Relaxed structures: ScSbO4

In ScSbO4, every Sc atom was replaced by Al, Ga, Y or Lu. Each began in the structure of ScSbO4, and the atoms and the lattice relaxed within its symmetry.

AlSbO4 (P21/c), relaxed in r2SCAN:
{"group": "P2_1/c", "cell": {"a": 5.392, "b": 4.565, "c": 5.475, "beta": 113.86}, "sites": [["Al", "2a", 0, 0, 0], ["O", "4e", 0.1491, 0.198, 0.3395], ["O", "4e", 0.3393, 0.6895, 0.6434], ["Sb", "2d", 0.5, 0, 0.5]]}

AlSbO4 (P21/c), relaxed in PBEsol:
{"group": "P2_1/c", "cell": {"a": 5.408, "b": 4.577, "c": 5.493, "beta": 113.79}, "sites": [["Al", "2a", 0, 0, 0], ["O", "4e", 0.1484, 0.1981, 0.3384], ["O", "4e", 0.3384, 0.6885, 0.6426], ["Sb", "2d", 0.5, 0, 0.5]]}

GaSbO4 (P21/c), relaxed in PBEsol:
{"group": "P2_1/c", "cell": {"a": 5.536, "b": 4.639, "c": 5.574, "beta": 113.62}, "sites": [["Ga", "2a", 0, 0, 0], ["O", "4e", 0.1558, 0.1938, 0.344], ["O", "4e", 0.3449, 0.6981, 0.6523], ["Sb", "2d", 0.5, 0, 0.5]]}

YSbO4 (P21/c), relaxed in PBEsol:
{"group": "P2_1/c", "cell": {"a": 5.83, "b": 4.927, "c": 5.732, "beta": 108.47}, "sites": [["O", "4e", 0.1801, 0.1611, 0.3794], ["O", "4e", 0.3629, 0.7289, 0.6889], ["Sb", "2d", 0.5, 0, 0.5], ["Y", "2a", 0, 0, 0]]}

YSbO4 (P21/c), relaxed in r2SCAN+D3(BJ):
{"group": "P2_1/c", "cell": {"a": 5.804, "b": 4.925, "c": 5.702, "beta": 108.12}, "sites": [["O", "4e", 0.1814, 0.1594, 0.3816], ["O", "4e", 0.3656, 0.7312, 0.6921], ["Sb", "2d", 0.5, 0, 0.5], ["Y", "2a", 0, 0, 0]]}

LuSbO4 (P21/c), relaxed in r2SCAN:
{"group": "P2_1/c", "cell": {"a": 5.814, "b": 4.859, "c": 5.726, "beta": 109.89}, "sites": [["Lu", "2a", 0, 0, 0], ["O", "4e", 0.1778, 0.1648, 0.3768], ["O", "4e", 0.3646, 0.7196, 0.6796], ["Sb", "2d", 0.5, 0, 0.5]]}

LuSbO4 (P21/c), relaxed in PBEsol:
{"group": "P2_1/c", "cell": {"a": 5.817, "b": 4.859, "c": 5.737, "beta": 109.93}, "sites": [["Lu", "2a", 0, 0, 0], ["O", "4e", 0.1765, 0.1662, 0.375], ["O", "4e", 0.3617, 0.7194, 0.6784], ["Sb", "2d", 0.5, 0, 0.5]]}

AlSbO4 (P21/c), held on the lattice of ScSbO4, relaxed in r2SCAN:
{"group": "P2_1/c", "cell": {"a": 5.707, "b": 4.73, "c": 5.655, "beta": 111.65}, "sites": [["Al", "2a", 0, 0, 0], ["O", "4e", 0.1566, 0.1884, 0.3415], ["O", "4e", 0.3419, 0.6915, 0.648], ["Sb", "2d", 0.5, 0, 0.5]]}

AlSbO4 (P21/c), held on the lattice of ScSbO4, relaxed in PBEsol:
{"group": "P2_1/c", "cell": {"a": 5.708, "b": 4.728, "c": 5.664, "beta": 111.66}, "sites": [["Al", "2a", 0, 0, 0], ["O", "4e", 0.1555, 0.1895, 0.3404], ["O", "4e", 0.3402, 0.6904, 0.6469], ["Sb", "2d", 0.5, 0, 0.5]]}
